Relaxed structures: Ga3Al2P2As3

One point defect at a time was put into Ga3Al2P2As3: Ga-on-P antisite (next to 4 Al); H interstitial. The perfect cell has 30 atoms. Its lattice was held, and the atoms relaxed.

A neutral Ga-on-P antisite (next to 4 Al) in Ga3Al2P2As3 (R3m), 30-atom cell, relaxed in PBE (VASP):
30
Lattice="-5.9911 -3.459 0 -5.9911 3.459 0 1.997 -1.153 -16.3011" pbc="T T T"
Ga -2.001 -1.151 -16.254
Ga -5.985 -1.15 -16.247
Ga -3.993 2.3 -16.247
As -7.985 -2.307 -15.389
As -3.992 -2.309 -15.389
As -5.993 1.154 -15.388
Al -3.999 -2.397 -12.876
Al -7.912 -2.257 -12.876
Al -6.074 1.201 -12.879
Ga -3.996 0.001 -12.324
P -7.991 0.003 -12.174
P -0.004 0.001 -12.174
Al -7.988 0 -9.802
Al 0.001 0 -9.802
Al -3.991 -0.002 -9.734
P -5.991 -1.153 -9.044
P -1.993 -1.156 -9.043
P -3.994 2.306 -9.044
Ga -5.989 -1.153 -6.646
Ga -1.999 -1.152 -6.647
Ga -3.993 2.304 -6.646
As -3.993 -2.304 -5.784
As -5.987 1.151 -5.784
As -1.998 1.152 -5.784
Ga -7.986 -2.305 -3.295
Ga -3.994 -2.309 -3.295
Ga -5.993 1.154 -3.299
As -7.987 0 -2.44
As -3.996 0.001 -2.446
As 0.001 -0.001 -2.44

A neutral H interstitial in Ga3Al2P2As3 (R3m), 30-atom cell, relaxed in PBE (VASP):
31
Lattice="-5.9911 -3.459 0 -5.9911 3.459 0 1.997 -1.153 -16.3011" pbc="T T T"
Ga -3.99 -4.585 -16.151
Ga -6.012 -1.17 -16.151
Ga -1.974 -1.166 -16.143
As -3.994 -2.285 -15.313
As -5.967 1.139 -15.328
As -2.015 1.142 -15.313
Al -5.988 1.151 -12.867
Al -3.996 -2.298 -12.847
Al -2.005 1.15 -12.847
P -7.983 0.006 -12.146
P -4.006 0.007 -12.125
P -0.002 -0.007 -12.146
Al -7.966 0.009 -9.77
Al -4.013 0.011 -9.756
Al 0.003 -0.024 -9.77
P -2.02 -1.14 -9.052
P -5.99 -1.186 -9.049
P -9.957 -1.137 -9.049
Ga -5.997 -1.253 -6.677
Ga -9.902 -1.098 -6.677
Ga -2.085 -1.102 -6.678
As -5.994 1.154 -6.273
As -3.998 -2.3 -5.718
As -2.004 1.153 -5.718
H -5.989 1.152 -4.632
Ga -3.991 -2.305 -3.229
Ga -1.996 1.15 -3.229
Ga -5.988 1.151 -2.872
As -5.988 -3.404 -2.324
As -8.035 -0.03 -2.324
As -3.945 -0.028 -2.317
